Relaxed structures: AuInSb

One point defect at a time was put into AuInSb: Sb vacancy; In-on-Au antisite; Sb-on-Au antisite. The perfect cell has 48 atoms. Its lattice was held, and the atoms relaxed.

AuInSb (F-43m), relaxed in r2SCAN+D3(BJ)-ATM+SOC:
{"group": "F-43m", "cell": {"a": 6.679}, "sites": [["Au", "4a", 0, 0, 0], ["In", "4c", 0.25, 0.25, 0.25], ["Sb", "4d", 0.25, 0.25, 0.75]]}

A neutral Sb vacancy in AuInSb (F-43m), 48-atom cell, relaxed in r2SCAN:
{"group": "I-43m", "cell": {"a": 13.437}, "sites": [["Au", "8c", 0.1312, 0.1312, 0.1312], ["Au", "24g", 0.1174, 0.1174, 0.6315], ["In", "8c", 0.2438, 0.2438, 0.7562], ["In", "12d", 0, 0.25, 0.5], ["In", "12e", 0, 0, 0.2242], ["Sb", "6b", 0, 0, 0.5], ["Sb", "24g", 0.0041, 0.2531, 0.2531]]}

A neutral Sb vacancy in AuInSb (F-43m), 48-atom cell, relaxed in PBEsol:
{"group": "I-43m", "cell": {"a": 13.332}, "sites": [["Au", "8c", 0.1313, 0.1313, 0.1313], ["Au", "24g", 0.1186, 0.1186, 0.6303], ["In", "8c", 0.2438, 0.2438, 0.7562], ["In", "12d", 0, 0.25, 0.5], ["In", "12e", 0, 0, 0.2265], ["Sb", "6b", 0, 0, 0.5], ["Sb", "24g", 0.004, 0.2526, 0.2526]]}

A neutral Sb vacancy in AuInSb (F-43m), 48-atom cell, relaxed in r2SCAN+D3(BJ)-ATM+SOC:
{"group": "I-43m", "cell": {"a": 13.358}, "sites": [["Au", "8c", 0.1314, 0.1314, 0.1314], ["Au", "24g", 0.1176, 0.1176, 0.6315], ["In", "8c", 0.2436, 0.2436, 0.7564], ["In", "12d", 0, 0.25, 0.5], ["In", "12e", 0, 0, 0.2238], ["Sb", "6b", 0, 0, 0.5], ["Sb", "24g", 0.0044, 0.253, 0.253]]}

A neutral In-on-Au antisite in AuInSb (F-43m), 48-atom cell, relaxed in r2SCAN:
{"group": "I-43m", "cell": {"a": 13.437}, "sites": [["Au", "6b", 0, 0, 0.5], ["Au", "24g", 0.0015, 0.2523, 0.7477], ["In", "2a", 0, 0, 0], ["In", "8c", 0.1309, 0.1309, 0.1309], ["In", "24g", 0.1243, 0.3752, 0.3752], ["Sb", "8c", 0.1298, 0.1298, 0.8702], ["Sb", "24g", 0.124, 0.124, 0.3746]]}

A neutral In-on-Au antisite in AuInSb (F-43m), 48-atom cell, relaxed in PBEsol:
{"group": "I-43m", "cell": {"a": 13.332}, "sites": [["Au", "6b", 0, 0, 0.5], ["Au", "24g", 0.0015, 0.2517, 0.7483], ["In", "2a", 0, 0, 0], ["In", "8c", 0.1303, 0.1303, 0.1303], ["In", "24g", 0.124, 0.375, 0.375], ["Sb", "8c", 0.1297, 0.1297, 0.8703], ["Sb", "24g", 0.124, 0.124, 0.3747]]}

A neutral In-on-Au antisite in AuInSb (F-43m), 48-atom cell, relaxed in r2SCAN+D3(BJ)-ATM+SOC:
{"group": "I-43m", "cell": {"a": 13.358}, "sites": [["Au", "6b", 0, 0, 0.5], ["Au", "24g", 0.0013, 0.2523, 0.7477], ["In", "2a", 0, 0, 0], ["In", "8c", 0.1305, 0.1305, 0.1305], ["In", "24g", 0.1242, 0.3752, 0.3752], ["Sb", "8c", 0.1304, 0.1304, 0.8696], ["Sb", "24g", 0.1239, 0.1239, 0.3746]]}

A neutral Sb-on-Au antisite in AuInSb (F-43m), 48-atom cell, relaxed in r2SCAN:
{"group": "I-43m", "cell": {"a": 13.437}, "sites": [["Au", "6b", 0, 0, 0.5], ["Au", "24g", 0.0002, 0.254, 0.254], ["In", "8c", 0.1298, 0.1298, 0.1298], ["In", "24g", 0.1246, 0.1246, 0.6246], ["Sb", "2a", 0, 0, 0], ["Sb", "8c", 0.1369, 0.1369, 0.8631], ["Sb", "24g", 0.1231, 0.1231, 0.375]]}

A neutral Sb-on-Au antisite in AuInSb (F-43m), 48-atom cell, relaxed in PBEsol:
{"group": "I-43m", "cell": {"a": 13.332}, "sites": [["Au", "6b", 0, 0, 0.5], ["Au", "24g", 0.0005, 0.253, 0.747], ["In", "8c", 0.1301, 0.1301, 0.1301], ["In", "24g", 0.1241, 0.3751, 0.3751], ["Sb", "2a", 0, 0, 0], ["Sb", "8c", 0.135, 0.135, 0.865], ["Sb", "24g", 0.1234, 0.1234, 0.3752]]}

A neutral Sb-on-Au antisite in AuInSb (F-43m), 48-atom cell, relaxed in r2SCAN+D3(BJ)-ATM+SOC:
{"group": "I-43m", "cell": {"a": 13.358}, "sites": [["Au", "6b", 0, 0, 0.5], ["Au", "24g", 0.0003, 0.2537, 0.2537], ["In", "8c", 0.1294, 0.1294, 0.1294], ["In", "24g", 0.1243, 0.3753, 0.3753], ["Sb", "2a", 0, 0, 0], ["Sb", "8c", 0.1374, 0.1374, 0.8626], ["Sb", "24g", 0.1231, 0.1231, 0.3748]]}
